Relaxed structures: LaCu3O4

Hydrostatic pressure was applied to LaCu3O4. The atoms and the lattice relaxed at each pressure.

LaCu3O4 (Pm-3n), relaxed in PBEsol:
{"group": "Pm-3n", "cell": {"a": 5.704}, "sites": [["Cu", "6c", 0, 0.5, 0.25], ["La", "2a", 0, 0, 0], ["O", "8e", 0.25, 0.25, 0.25]]}

LaCu3O4 (Pm-3n), relaxed in r2SCAN+D3(BJ)-ATM:
{"group": "Pm-3n", "cell": {"a": 5.726}, "sites": [["Cu", "6c", 0, 0.5, 0.25], ["La", "2a", 0, 0, 0], ["O", "8e", 0.25, 0.25, 0.25]]}

LaCu3O4 (Pm-3n), at 4 GPa, relaxed in r2SCAN:
{"group": "Pm-3n", "cell": {"a": 5.698}, "sites": [["Cu", "6c", 0, 0.5, 0.25], ["La", "2a", 0, 0, 0], ["O", "8e", 0.25, 0.25, 0.25]]}

LaCu3O4 (Pm-3n), at 4 GPa, relaxed in PBEsol:
{"group": "Pm-3n", "cell": {"a": 5.661}, "sites": [["Cu", "6c", 0, 0.5, 0.25], ["La", "2a", 0, 0, 0], ["O", "8e", 0.25, 0.25, 0.25]]}

LaCu3O4 (Pm-3n), at 4 GPa, relaxed in r2SCAN+D3(BJ)-ATM:
{"group": "Pm-3n", "cell": {"a": 5.683}, "sites": [["Cu", "6c", 0, 0.5, 0.25], ["La", "2a", 0, 0, 0], ["O", "8e", 0.25, 0.25, 0.25]]}

LaCu3O4 (Pm-3n), at 8 GPa, relaxed in r2SCAN:
{"group": "Pm-3n", "cell": {"a": 5.658}, "sites": [["Cu", "6c", 0, 0.5, 0.25], ["La", "2a", 0, 0, 0], ["O", "8e", 0.25, 0.25, 0.25]]}

LaCu3O4 (Pm-3n), at 8 GPa, relaxed in PBEsol:
{"group": "Pm-3n", "cell": {"a": 5.622}, "sites": [["Cu", "6c", 0, 0.5, 0.25], ["La", "2a", 0, 0, 0], ["O", "8e", 0.25, 0.25, 0.25]]}

LaCu3O4 (Pm-3n), at 8 GPa, relaxed in r2SCAN+D3(BJ)-ATM:
{"group": "Pm-3n", "cell": {"a": 5.645}, "sites": [["Cu", "6c", 0, 0.5, 0.25], ["La", "2a", 0, 0, 0], ["O", "8e", 0.25, 0.25, 0.25]]}

LaCu3O4 (Pm-3n), at 12 GPa, relaxed in r2SCAN:
{"group": "Pm-3n", "cell": {"a": 5.622}, "sites": [["Cu", "6c", 0, 0.5, 0.25], ["La", "2a", 0, 0, 0], ["O", "8e", 0.25, 0.25, 0.25]]}

LaCu3O4 (Pm-3n), at 12 GPa, relaxed in PBEsol:
{"group": "Pm-3n", "cell": {"a": 5.587}, "sites": [["Cu", "6c", 0, 0.5, 0.25], ["La", "2a", 0, 0, 0], ["O", "8e", 0.25, 0.25, 0.25]]}

LaCu3O4 (Pm-3n), at 12 GPa, relaxed in r2SCAN+D3(BJ)-ATM:
{"group": "Pm-3n", "cell": {"a": 5.609}, "sites": [["Cu", "6c", 0, 0.5, 0.25], ["La", "2a", 0, 0, 0], ["O", "8e", 0.25, 0.25, 0.25]]}
